Relaxed structures: ZnTe

The amount of Si in ZnTe was varied, by putting it in place of one Zn atom in cells of 54, 24 and 12 atoms. In each cell the atoms and the lattice relaxed.

ZnTe (P6422), relaxed in PBEsol+U (Quantum ESPRESSO):
{"group": "P6_422", "cell": {"a": 4.275, "c": 9.61}, "sites": [["Te", "3d", 0, 0.5, "5/6"], ["Zn", "3c", 0, 0.5, "1/3"]]}

Si substituting for Zn in ZnTe (P6422), 3.7% Si, relaxed in HSE06 (our DFT code):
54
Lattice="0 7.5777 9.8553 -6.4522 3.6348 -9.7364 -6.4522 -3.6348 9.7364" pbc="T T T"
Te -7.461 1.847 -4.912
Zn -9.642 1.84 -3.273
Zn -5.328 1.89 -3.223
Zn -7.549 5.593 -3.177
Te -8.622 3.682 -1.571
Te -6.548 7.458 -1.55
Te -4.289 3.735 -1.548
Zn -11.781 1.814 0.004
Zn -7.521 1.838 0.044
Zn -3.189 1.863 0.054
Zn -9.669 5.582 0.06
Zn -5.376 5.642 0.06
Te -5.325 9.142 1.529
Te -9.719 1.759 1.737
Te -5.368 1.89 1.664
Te -1.009 1.856 1.693
Te -7.544 5.573 1.697
Te -3.213 5.622 1.681
Si -11.297 0.034 3.259
Zn -6.462 0.034 3.259
Zn -2.184 0.034 3.259
Zn -8.647 3.732 3.322
Zn -4.296 3.775 3.302
Zn -6.457 7.49 3.297
Te -9.719 -1.69 4.781
Te -7.514 1.901 4.924
Te -3.223 1.906 4.915
Te -5.36 5.664 4.932
Te -9.665 5.659 4.955
Te -11.777 2.139 5.107
Zn -7.521 -1.769 6.473
Zn -9.598 1.949 6.623
Zn -5.366 1.951 6.551
Zn -11.829 5.639 6.576
Zn -7.49 5.706 6.557
Zn -3.217 5.699 6.576
Te -6.436 0.067 8.161
Te -8.509 3.823 8.186
Te -4.294 3.823 8.186
Te -10.741 7.546 8.184
Te -6.436 7.579 8.212
Te -2.17 7.599 8.207
Zn -9.598 5.697 9.749
Zn -7.49 1.94 9.815
Zn -5.366 5.695 9.822
Zn -1.096 5.688 9.814
Te -5.36 1.982 11.441
Te -7.514 5.745 11.449
Te -3.223 5.741 11.458
Zn -6.457 0.156 13.075
Zn -8.647 3.914 13.051
Zn -4.296 3.871 13.071
Te -7.544 2.073 14.676
Te -5.368 5.756 14.708

Si substituting for Zn in ZnTe (P6422), 3.7% Si, relaxed in PBEsol (our DFT code):
54
Lattice="0 7.4837 9.7017 -6.3723 3.5926 -9.5867 -6.3723 -3.5926 9.5867" pbc="T T T"
Te -7.345 1.847 -4.844
Zn -9.509 1.82 -3.239
Zn -5.247 1.857 -3.158
Zn -7.448 5.511 -3.129
Te -8.514 3.633 -1.546
Te -4.235 3.689 -1.508
Te -6.475 7.368 -1.528
Zn -11.62 1.802 -0.012
Zn -7.437 1.809 0.055
Zn -3.137 1.839 0.069
Zn -9.546 5.513 0.055
Zn -5.303 5.587 0.061
Te -5.242 9.017 1.493
Te -5.298 1.869 1.642
Te -9.603 1.726 1.712
Te -0.973 1.812 1.674
Te -7.447 5.501 1.67
Te -3.167 5.556 1.657
Si -11.237 0.033 3.208
Zn -6.384 0.033 3.208
Zn -2.2 0.033 3.208
Zn -6.396 7.402 3.244
Zn -8.563 3.68 3.261
Zn -4.252 3.733 3.252
Te -9.603 -1.66 4.705
Te -7.421 1.877 4.844
Te -3.181 1.887 4.842
Te -9.54 5.587 4.875
Te -5.289 5.602 4.853
Te -11.615 2.125 5.039
Zn -7.437 -1.743 6.361
Zn -5.301 1.93 6.45
Zn -9.461 1.902 6.536
Zn -11.676 5.556 6.47
Zn -7.392 5.634 6.454
Zn -3.174 5.63 6.477
Te -6.36 0.065 8.029
Te -10.607 7.454 8.039
Te -8.397 3.775 8.059
Te -4.238 3.775 8.059
Te -6.36 7.485 8.089
Te -2.142 7.509 8.078
Zn -9.461 5.648 9.583
Zn -7.392 1.916 9.664
Zn -5.301 5.62 9.669
Zn -1.076 5.632 9.661
Te -5.289 1.948 11.265
Te -7.421 5.673 11.275
Te -3.181 5.663 11.277
Zn -6.396 0.148 12.875
Zn -4.252 3.817 12.867
Zn -8.563 3.87 12.858
Te -7.447 2.049 14.449
Te -5.298 5.681 14.476

Si substituting for Zn in ZnTe (P6422), 3.7% Si, relaxed in r2SCAN (our DFT code):
54
Lattice="0 7.5514 9.8413 -6.4318 3.6307 -9.729 -6.4318 -3.6307 9.729" pbc="T T T"
Te -7.442 1.843 -4.905
Zn -9.613 1.836 -3.268
Zn -5.316 1.881 -3.221
Zn -7.53 5.585 -3.18
Te -8.592 3.679 -1.577
Te -4.277 3.724 -1.554
Te -6.528 7.439 -1.553
Zn -11.748 1.814 0.003
Zn -7.49 1.842 0.034
Zn -3.181 1.859 0.05
Zn -9.641 5.567 0.055
Zn -5.361 5.623 0.054
Te -5.314 9.107 1.524
Te -9.675 1.776 1.714
Te -5.351 1.883 1.66
Te -1.01 1.852 1.687
Te -7.521 5.558 1.69
Te -3.203 5.602 1.675
Si -11.228 0.032 3.255
Zn -6.44 0.032 3.255
Zn -2.171 0.032 3.255
Zn -8.613 3.726 3.318
Zn -4.282 3.762 3.295
Zn -6.44 7.464 3.294
Te -9.675 -1.711 4.797
Te -7.494 1.894 4.918
Te -3.214 1.899 4.906
Te -9.635 5.645 4.948
Te -5.345 5.644 4.925
Te -11.746 2.139 5.099
Zn -7.49 -1.778 6.477
Zn -5.35 1.942 6.541
Zn -9.575 1.942 6.613
Zn -11.793 5.624 6.569
Zn -7.468 5.685 6.551
Zn -3.209 5.68 6.568
Te -6.415 0.064 8.151
Te -8.489 3.808 8.176
Te -4.281 3.808 8.176
Te -10.708 7.522 8.177
Te -6.415 7.552 8.201
Te -2.16 7.568 8.2
Zn -9.575 5.673 9.739
Zn -7.468 1.931 9.802
Zn -5.35 5.674 9.811
Zn -1.098 5.661 9.803
Te -5.345 1.971 11.427
Te -7.494 5.722 11.435
Te -3.214 5.717 11.446
Zn -8.613 3.889 13.034
Zn -6.44 0.152 13.058
Zn -4.282 3.854 13.057
Te -7.521 2.058 14.662
Te -5.351 5.733 14.692

Si substituting for Zn in ZnTe (P6422), 8.33% Si, relaxed in HSE06 (our DFT code):
24
Lattice="8.569 0 0 -4.2845 7.4702 0.1761 0 0.2303 9.8526" pbc="T T T"
Zn 5.392 1.842 0.113
Te 5.37 5.412 1.615
Te -1.002 1.883 1.729
Te 3.158 1.778 1.783
Te 1.094 5.657 1.796
Si 1.554 0.082 3.299
Zn 6.371 0.082 3.299
Zn 4.234 3.768 3.375
Zn -0.051 3.866 3.399
Te 5.378 1.978 4.979
Te 3.282 5.751 5.045
Te -1.127 5.856 4.991
Te 1.086 2.222 5.159
Zn 3.292 2.037 6.654
Zn -1.071 2.09 6.675
Zn -3.164 5.785 6.749
Zn 1.107 5.793 6.662
Te 2.143 0.197 8.226
Te 6.412 0.197 8.226
Te 4.282 3.88 8.309
Te -0.003 3.984 8.318
Zn 1.121 2.079 9.878
Zn -0.993 5.828 9.973
Zn 3.214 5.775 9.953

Si substituting for Zn in ZnTe (P6422), 8.33% Si, relaxed in PBEsol (our DFT code):
24
Lattice="8.4508 0 0 -4.2254 7.3584 0.1697 0 0.2215 9.7224" pbc="T T T"
Zn 5.327 1.816 0.141
Te 5.309 5.316 1.579
Te -0.951 1.826 1.717
Te 3.117 1.738 1.766
Te 1.094 5.551 1.776
Si 1.439 0.079 3.256
Zn 6.22 0.079 3.256
Zn 4.126 3.714 3.319
Zn -0.099 3.802 3.362
Te 5.319 1.965 4.904
Te -1.109 5.778 4.915
Te 3.274 5.69 4.964
Te 1.084 2.2 5.102
Zn 1.101 5.701 6.54
Zn -1.047 2.044 6.598
Zn 3.273 1.972 6.563
Zn -3.091 5.655 6.674
Te 2.106 0.19 8.117
Te 6.304 0.19 8.117
Te 4.22 3.805 8.205
Te -0.005 3.933 8.198
Zn 1.134 2.083 9.73
Zn 3.178 5.694 9.806
Zn -0.952 5.766 9.841

Si substituting for Zn in ZnTe (P6422), 8.33% Si, relaxed in r2SCAN (our DFT code):
24
Lattice="8.5445 0 0 -4.2722 7.4528 0.1679 0 0.219 9.8491" pbc="T T T"
Zn 5.379 1.843 0.1
Te 5.348 5.393 1.605
Te -1.004 1.874 1.724
Te 3.159 1.789 1.763
Te 1.086 5.641 1.788
Si 1.58 0.078 3.298
Zn 6.357 0.078 3.298
Zn 4.226 3.759 3.375
Zn -0.046 3.85 3.389
Te 5.358 1.968 4.976
Te 3.269 5.736 5.04
Te -1.113 5.82 5.001
Te 1.076 2.216 5.159
Zn 3.277 2.025 6.65
Zn -1.074 2.078 6.671
Zn -3.16 5.765 6.739
Zn 1.106 5.766 6.664
Te 2.135 0.188 8.223
Te 6.397 0.188 8.223
Te 4.266 3.865 8.295
Te -0.007 3.963 8.318
Zn 1.112 2.063 9.874
Zn 3.198 5.75 9.942
Zn -0.996 5.804 9.963

Si substituting for Zn in ZnTe (P6422), 16.7% Si, relaxed in HSE06 (our DFT code):
12
Lattice="4.2577 0 0 -2.1289 3.7418 -0.147 0 -0.7773 19.7267" pbc="T T T"
Te -1.088 2.265 1.564
Si 0.656 3.603 3.147
Te 1.041 1.199 4.876
Zn 3.087 1.178 6.58
Te -0.016 3.035 8.123
Zn 1.018 1.205 9.821
Te 3.151 1.28 11.458
Zn -0.035 3.214 13.01
Te 1.022 1.406 14.709
Zn -1.111 1.482 16.346
Te 2.113 -0.348 18.044
Zn 0.958 1.509 19.587

Si substituting for Zn in ZnTe (P6422), 16.7% Si, relaxed in PBEsol (our DFT code):
12
Lattice="4.1901 0 0 -2.095 3.6952 -0.1386 0 -0.7329 19.4684" pbc="T T T"
Te -1.1 2.251 1.56
Si 0.755 3.564 3.112
Te 0.995 1.182 4.803
Zn 3.034 1.187 6.498
Te -0.019 3.026 8.023
Zn 0.994 1.214 9.693
Te 3.093 1.292 11.313
Zn -0.04 3.197 12.846
Te 0.998 1.407 14.518
Zn -1.101 1.486 16.138
Te 2.076 -0.327 17.808
Zn 0.939 1.512 19.333

Si substituting for Zn in ZnTe (P6422), 16.7% Si, relaxed in r2SCAN (our DFT code):
12
Lattice="4.2484 0 0 -2.1242 3.7371 -0.1444 0 -0.7621 19.7271" pbc="T T T"
Te -1.087 2.27 1.54
Si 0.651 3.601 3.149
Te 1.038 1.194 4.904
Zn 3.084 1.188 6.6
Te -0.017 3.044 8.138
Zn 1.017 1.219 9.83
Te 3.144 1.289 11.464
Zn -0.038 3.22 13.013
Te 1.019 1.413 14.706
Zn -1.107 1.483 16.34
Te 2.108 -0.342 18.032
Zn 0.96 1.515 19.571

Si substituting for Zn in ZnTe (P6422), 16.7% Si, relaxed in PBEsol+U (Quantum ESPRESSO):
12
Lattice="4.1998 0 0 -2.0999 3.7017 -0.1383 0 -0.7299 19.5414" pbc="T T T"
Te -1.106 2.255 1.583
Si 0.761 3.571 3.125
Te 0.994 1.185 4.805
Zn 3.037 1.199 6.512
Te -0.015 3.035 8.046
Zn 0.995 1.213 9.726
Te 3.1 1.299 11.354
Zn -0.036 3.206 12.895
Te 1.001 1.411 14.575
Zn -1.105 1.497 16.203
Te 2.085 -0.325 17.882
Zn 0.937 1.511 19.416
